Relaxed structures: HfSnS2Se2

Sheets with different numbers of (100) layers were taken from layered HfSnS2Se2, stacked as in the bulk. Indices refer to the conventional cell of the ordered crystal (Pm). On the hexagonal axes of the simpler crystal in which Sn and Hf aren't told apart, (100) is of the type {0001}. Each sheet stands free in vacuum, and its atoms and in-plane lattice relaxed.

A sheet of HfSnS2Se2 (Pm), 3 layers, relaxed in PBE+D3(BJ) (GPAW):
18
Lattice="3.6741 0 0 0 6.5369 0 0 0 28.0171" pbc="T T F"
S 0 2.177 6.465
S 1.837 5.506 6.532
Hf 1.837 3.282 7.754
Sn 0 6.486 8.093
Se 0 4.238 9.538
Se 1.837 1.214 9.566
S 0 2.06 12.471
S 1.837 5.382 12.511
Hf 1.837 3.171 13.761
Sn 0 6.358 14.073
Se 1.837 1.076 15.544
Se 0 4.115 15.533
S 0 1.939 18.458
S 1.837 5.275 18.509
Hf 1.837 3.066 19.733
Sn 0 6.257 20.081
Se 0 4.006 21.523
Se 1.837 1.005 21.55
